Relaxed structures: ZrTe3

One point defect at a time was put into a sheet of ZrTe3: Zr vacancy; Te vacancy (next to 4 Zr); Zr-on-Te antisite (next to 4 Zr). The perfect cell has 32 atoms. Its lattice was held, and the atoms relaxed.

A sheet of ZrTe3, relaxed in r2SCAN:
32
Lattice="7.9775 5.9819 0 -7.9775 5.9819 0 0 0 19.8823" pbc="T T F"
Te -0.997 3.734 6.563
Te 2.992 3.734 6.563
Te -4.986 6.528 6.563
Te -0.997 6.528 6.563
Te 2.992 6.528 6.563
Te 6.98 6.528 6.563
Te -0.997 9.716 6.563
Te 2.992 9.716 6.563
Zr -2.992 5.131 8.261
Zr 0.997 5.131 8.261
Zr 4.986 5.131 8.261
Zr 0.997 11.113 8.261
Te 0.997 2.14 9.406
Te -2.992 8.122 9.406
Te 0.997 8.122 9.406
Te 4.986 8.122 9.406
Te -4.986 5.131 10.477
Te -0.997 5.131 10.477
Te 2.992 5.131 10.477
Te -0.997 11.113 10.477
Zr -0.997 2.14 11.621
Zr -4.986 8.122 11.621
Zr -0.997 8.122 11.621
Zr 2.992 8.122 11.621
Te -2.992 3.537 13.319
Te 0.997 3.537 13.319
Te -6.98 6.725 13.319
Te -2.992 6.725 13.319
Te 0.997 6.725 13.319
Te 4.986 6.725 13.319
Te -2.992 9.519 13.319
Te 0.997 9.519 13.319

A sheet of ZrTe3, relaxed in PBEsol:
32
Lattice="7.6901 5.8686 0 -7.6901 5.8686 0 0 0 19.8823" pbc="T T F"
Te -0.961 3.608 6.57
Te 2.884 3.608 6.57
Te -4.806 6.459 6.57
Te -0.961 6.459 6.57
Te 2.884 6.459 6.57
Te 6.729 6.459 6.57
Te -0.961 9.477 6.57
Te 2.884 9.477 6.57
Zr -2.884 5.034 8.254
Zr 0.961 5.034 8.254
Zr 4.806 5.034 8.254
Zr 0.961 10.902 8.254
Te 0.961 2.099 9.378
Te -2.884 7.968 9.378
Te 0.961 7.968 9.378
Te 4.806 7.968 9.378
Te -4.806 5.034 10.504
Te -0.961 5.034 10.504
Te 2.884 5.034 10.504
Te -0.961 10.902 10.504
Zr -0.961 2.099 11.628
Zr -4.806 7.968 11.628
Zr -0.961 7.968 11.628
Zr 2.884 7.968 11.628
Te -2.884 3.525 13.313
Te 0.961 3.525 13.313
Te -6.729 6.543 13.313
Te -2.884 6.543 13.313
Te 0.961 6.543 13.313
Te 4.806 6.543 13.313
Te -2.884 9.393 13.313
Te 0.961 9.393 13.313

A neutral Zr vacancy in a sheet of ZrTe3, 32-atom cell, relaxed in r2SCAN:
31
Lattice="7.9775 5.9819 0 -7.9775 5.9819 0 0 0 19.8823" pbc="T T F"
Te 3.005 6.604 6.528
Te -1 9.806 6.539
Te -4.964 3.775 6.574
Te -1.017 3.842 6.58
Te 3.007 3.779 6.563
Te -4.975 6.596 6.659
Te -1.061 6.641 6.669
Te 7.034 6.63 6.709
Zr 1.003 5.169 8.242
Zr 4.976 5.214 8.271
Zr 1.022 11.147 8.306
Zr -3.029 5.158 8.368
Te 0.898 2.211 9.352
Te 1.062 8.141 9.403
Te -2.853 8.16 9.37
Te 4.988 8.186 9.437
Te 2.986 5.308 10.435
Te -5.025 5.033 10.547
Te -0.937 5.138 10.508
Te -0.993 11.121 10.493
Zr -0.973 2.157 11.645
Zr -0.857 8.09 11.624
Zr 3.03 8.142 11.65
Te -3.768 8.729 12.012
Te -6.772 6.774 12.95
Te 1.164 6.682 13.349
Te 5.07 6.675 13.302
Te -3.026 3.473 13.471
Te -2.599 6.74 13.517
Te 0.895 9.437 13.495
Te 0.729 3.334 13.731

A neutral Zr vacancy in a sheet of ZrTe3, 32-atom cell, relaxed in PBEsol:
31
Lattice="7.6901 5.8686 0 -7.6901 5.8686 0 0 0 19.8823" pbc="T T F"
Te -4.789 3.681 6.61
Te -1.001 3.71 6.608
Te 2.897 3.671 6.553
Te 2.885 6.536 6.568
Te -0.925 9.583 6.571
Te -0.92 0.704 6.715
Te -4.789 6.536 6.672
Te -0.988 6.559 6.688
Zr 0.972 5.057 8.255
Zr 4.804 5.109 8.25
Zr 0.985 10.968 8.329
Zr -2.909 5.093 8.37
Te -2.686 8.025 9.296
Te 0.921 2.165 9.409
Te 1.044 7.989 9.414
Te 4.798 8.037 9.439
Te -0.902 5.05 10.541
Te 2.888 5.245 10.458
Te -0.983 10.914 10.524
Te -4.847 4.94 10.595
Zr -0.868 7.951 11.625
Zr -0.926 2.118 11.651
Zr 2.922 7.993 11.716
Te -3.841 8.556 11.885
Te -6.555 6.481 12.932
Te 1.049 6.467 13.315
Te 4.887 6.485 13.296
Te -2.848 3.462 13.483
Te -2.608 6.572 13.454
Te 0.835 9.3 13.513
Te 0.934 3.321 13.565

A neutral Te vacancy (next to 4 Zr) in a sheet of ZrTe3, 32-atom cell, relaxed in r2SCAN:
31
Lattice="7.9775 5.9819 0 -7.9775 5.9819 0 0 0 19.8823" pbc="T T F"
Te -1.062 6.575 6.503
Te 3.056 6.575 6.503
Te -1.062 9.669 6.503
Te 3.056 9.669 6.503
Te -0.915 3.703 6.66
Te 2.909 3.703 6.66
Te -5.068 6.559 6.66
Te 7.063 6.559 6.66
Zr -2.992 5.131 8.247
Zr 4.986 5.131 8.247
Zr 0.997 5.342 8.219
Zr 0.997 10.902 8.219
Te -3.039 8.122 9.438
Te 0.997 8.122 9.399
Te 5.033 8.122 9.438
Te -0.977 5.066 10.427
Te 2.971 5.066 10.427
Te -5.006 5.196 10.427
Te -0.977 11.178 10.427
Zr -0.97 8.122 11.624
Zr 2.965 8.122 11.624
Zr -1.129 2.14 11.725
Zr -4.854 8.122 11.725
Te 0.997 3.57 13.225
Te -6.98 6.692 13.225
Te 0.997 6.69 13.298
Te 0.997 9.554 13.298
Te -3.049 3.576 13.354
Te -2.934 6.686 13.354
Te 4.929 6.686 13.354
Te -2.934 9.558 13.354

A neutral Te vacancy (next to 4 Zr) in a sheet of ZrTe3, 32-atom cell, relaxed in PBEsol:
31
Lattice="7.6901 5.8686 0 -7.6901 5.8686 0 0 0 19.8823" pbc="T T F"
Te -1.017 6.481 6.518
Te 2.94 6.481 6.518
Te -1.017 9.455 6.518
Te 2.94 9.455 6.518
Te -0.884 3.599 6.666
Te 2.807 3.599 6.666
Te -4.883 6.469 6.666
Te 6.806 6.469 6.666
Zr -2.884 5.034 8.246
Zr 4.806 5.034 8.246
Zr 0.961 5.212 8.237
Zr 0.961 10.725 8.237
Te -2.936 7.968 9.403
Te 0.961 7.968 9.376
Te 4.859 7.968 9.403
Te -0.952 4.986 10.464
Te 2.874 4.986 10.464
Te -4.816 5.081 10.464
Te -0.952 10.95 10.464
Zr -0.942 7.968 11.616
Zr 2.864 7.968 11.616
Zr -1.065 2.099 11.698
Zr -4.703 7.968 11.698
Te 0.961 3.539 13.226
Te -6.729 6.529 13.226
Te -2.926 3.544 13.328
Te -2.842 6.524 13.328
Te 0.961 6.53 13.295
Te 4.764 6.524 13.328
Te -2.842 9.413 13.328
Te 0.961 9.406 13.295

A neutral Zr-on-Te antisite (next to 4 Zr) in a sheet of ZrTe3, 32-atom cell, relaxed in r2SCAN:
32
Lattice="7.9775 5.9819 0 -7.9775 5.9819 0 0 0 19.8823" pbc="T T F"
Te -1.1 6.622 6.548
Te 3.094 6.622 6.548
Te -1.1 9.622 6.548
Te 3.094 9.622 6.548
Te -0.892 3.663 6.669
Te 2.886 3.663 6.669
Te -5.091 6.599 6.669
Te 7.086 6.599 6.669
Zr 0.997 5.381 8.194
Zr 0.997 10.863 8.194
Zr -2.992 5.131 8.276
Zr 4.986 5.131 8.276
Zr 0.997 2.14 8.556
Te -3.002 8.122 9.49
Te 0.997 8.122 9.485
Te 4.996 8.122 9.49
Te -0.917 4.926 10.4
Te 2.911 4.926 10.4
Te -5.067 5.336 10.4
Te 7.061 5.336 10.4
Zr -0.968 8.122 11.691
Zr 2.963 8.122 11.691
Zr -1.056 2.14 11.773
Zr -4.927 8.122 11.773
Te 0.997 3.583 13.337
Te -6.98 6.679 13.337
Te 0.997 6.672 13.339
Te 0.997 9.572 13.339
Te -3.043 3.6 13.353
Te -2.94 6.662 13.353
Te 4.935 6.662 13.353
Te -2.94 9.582 13.353

A neutral Zr-on-Te antisite (next to 4 Zr) in a sheet of ZrTe3, 32-atom cell, relaxed in PBEsol:
32
Lattice="7.6901 5.8686 0 -7.6901 5.8686 0 0 0 19.8823" pbc="T T F"
Te -1.046 6.51 6.54
Te 2.969 6.51 6.54
Te -1.046 9.426 6.54
Te 2.969 9.426 6.54
Te -0.865 3.585 6.688
Te 2.787 3.585 6.688
Te -4.903 6.483 6.688
Te 6.825 6.483 6.688
Zr 0.961 5.261 8.237
Zr 0.961 10.675 8.237
Zr -2.884 5.034 8.285
Zr 4.806 5.034 8.285
Zr 0.961 2.099 8.664
Te -2.991 7.968 9.426
Te 0.961 7.968 9.447
Te 4.914 7.968 9.426
Te -0.911 4.925 10.467
Te 2.834 4.925 10.467
Te -4.857 5.142 10.467
Te -0.911 11.011 10.467
Zr -0.962 2.099 11.728
Zr -4.805 7.968 11.728
Zr -0.951 7.968 11.652
Zr 2.873 7.968 11.652
Te 0.961 3.548 13.345
Te -2.908 3.554 13.311
Te -6.729 6.519 13.345
Te -2.859 6.514 13.311
Te 0.961 6.526 13.317
Te 4.782 6.514 13.311
Te -2.859 9.422 13.311
Te 0.961 9.41 13.317
